Computed properties of Ti2Co2Ag (Immm)

This crystal was modelled from Ti2Co2Al (Immm) by replacing Al by Ag.

Method
We optimised the atoms and lattice with plane-wave r2SCAN, keeping the symmetry. For comparison we relaxed it with PBEsol and the machine-learned potential PET-OMat-S.

Computing times, on virtual CPUs of a shared Intel Xeon server
Method | k-points | One run
r2SCAN | 11×11×11 | 3.5 min on 4 CPUs
PBEsol | 11×11×11 | 1.7 min on 2 CPUs
r2SCAN+rVV10 | 11×11×11 | 1.9 min on 2 CPUs
PET-OMat-S | n/a | under 1 s on 1 CPU
PBEsol+DMFT (w2dynamics) | 10×10×10 | not given
One run is the wall time to compute the 5-atom cell from scratch, at fixed geometry with those k-points, plus any analysis of its bands, orbitals and charges, which differs between methods. DMFT's k-points and times are for primitive cells, which can have fewer atoms, and one run covers its bands and all the iterations of its loop.

r2SCAN tends to overstate a metal's moments. The spins were started parallel, and another order may lie lower.

Structure
data_Ti2Co2Ag
_symmetry_space_group_name_H-M 'Immm'
_symmetry_Int_Tables_number 71
_cell_length_a 4.259
_cell_length_b 5.048
_cell_length_c 6.696
_cell_angle_alpha 90
_cell_angle_beta 90
_cell_angle_gamma 90
loop_
_atom_site_label
_atom_site_fract_x
_atom_site_fract_y
_atom_site_fract_z
Ag1 0.5 0 0
Ti1 0 0 0.29
Co1 0 0.2857 0

Stability
At 0 K, r2SCAN finds no imaginary vibration at the zone centre, though PET-OMat-S finds it unstable, with imaginary vibration in a supercell of 40 atoms (down to 25i cm⁻¹).

Properties
Method | Formation energy (eV/atom) | Spin moment per atom (μB) | Volume per atom (Å³) | Bulk modulus (GPa)
r2SCAN | n/a | n/a | n/a | n/a
PBEsol | −0.120 | 0.11 | 13.91 | 161
PET-OMat-S | −0.111 | n/a | 14.44 | 144

The force field EAM disagrees on the volume per atom, giving 15.63 Å³. The hybrid HSE06 in a DFT program has no result, as its electronic state failed the program's own checks. The hybrid HSE12s in a DFT program has no result, as its electronic state failed the program's own checks. Dynamical mean-field theory (PBEsol+DMFT in w2dynamics; U = 7.3 eV and J = 0.88 eV on Co d; U = 3.7 eV and J = 0.57 eV on Ti d) describes the paramagnet at 600 K. Such results depend on U and J. The paramagnet is a Fermi liquid. It has a mass enhancement of 1.4 and no large unscreened d moment.